Trigonal Sr2Ni4GeSi from first principles

The starting structure is a calculated one from the Open Quantum Materials Database.

r2SCAN: meta-GGA DFT (our DFT code), gave the structure
HSE06: hybrid DFT (our DFT code), at the r2SCAN geometry
PBEsol: plane-wave DFT (our DFT code), relaxed for itself
PET-OMat-S: machine-learned potential, relaxed for itself

Computing times, on virtual CPUs of a shared AMD EPYC server
Method | k-points | One run
r2SCAN (our DFT code) | 11×11×4 | 60 s on 1 CPU
r2SCAN (VASP) | 11×11×4 | not given
PBEsol (our DFT code) | 11×11×4 | 41 s on 1 CPU
r2SCAN (our DFT code, second run) | 11×11×4 | 1.7 min on 2 CPUs
HSE06 (our DFT code) | 10×10×4 | 52 s on 8 CPUs
HISS (our DFT code) | 10×10×4 | 53 s on 8 CPUs
PET-OMat-S | n/a | under 1 s on 1 CPU
One run is the wall time to compute the 8-atom cell from scratch, at fixed geometry with those k-points, plus any analysis of its bands, orbitals and charges, which differs between methods.

The properties listed below are for a state with no moment on Ni. HSE06 tends to make a metal's bands too wide and its moments too large, so a GGA is often nearer to measurement. The density of states is a broadened average over interpolated bands, and can be 20% or more from the value at the Fermi level itself.

The crystal is trigonal (P-3m1). Its primitive cell in POSCAR format:
Sr2Ni4GeSi
1.0
4.0533 0 0
-2.0267 3.5103 0
0 0 10.4898
Si Ni Ge Sr
1 4 1 2
Direct
0 0 0.5
0.3333 0.6667 0.5316
0.6667 0.3333 0.4684
0.3333 0.6667 0.9665
0.6667 0.3333 0.0335
0 0 0
0.3333 0.6667 0.2517
0.6667 0.3333 0.7483

Formation energy (eV/atom): r2SCAN gives −0.452, PBEsol gives −0.468, PET-OMat-S gives −0.444
Volume per atom (Å³): r2SCAN gives 18.66, PBEsol gives 18.29, PET-OMat-S gives 18.94
Bulk modulus (GPa): PBEsol gives 82, PET-OMat-S gives 75
Density of states at E_F (states/eV per atom): r2SCAN gives 0.58, HSE06 gives 0.46, PBEsol gives 0.61
Shear modulus (GPa): PBEsol gives 37, PET-OMat-S gives 31
Debye temperature from elasticity (K): PBEsol gives 321, PET-OMat-S gives 294
Highest phonon at Γ (cm⁻¹): PBEsol gives 354, PET-OMat-S gives 332

It has no band gap in r2SCAN. It has none in HSE06 or HISS either.

At 0 K, PBEsol finds no imaginary vibration at the zone centre.